Relaxed structures: NaLaTi2O6

In NaLaTi2O6, every Na atom was replaced by Li or K. Each began in the structure of NaLaTi2O6, and the atoms and the lattice relaxed within its symmetry.

LiLaTi2O6 (P4/mmm), unstable to distortion according to a learned potential, relaxed in PBE (Quantum ESPRESSO):
{"group": "P4/mmm", "cell": {"a": 3.873, "c": 7.863}, "sites": [["La", "1a", 0, 0, 0], ["Li", "1b", 0, 0, 0.5], ["O", "1c", 0.5, 0.5, 0], ["O", "1d", 0.5, 0.5, 0.5], ["O", "4i", 0, 0.5, 0.2351], ["Ti", "2h", 0.5, 0.5, 0.2611]]}
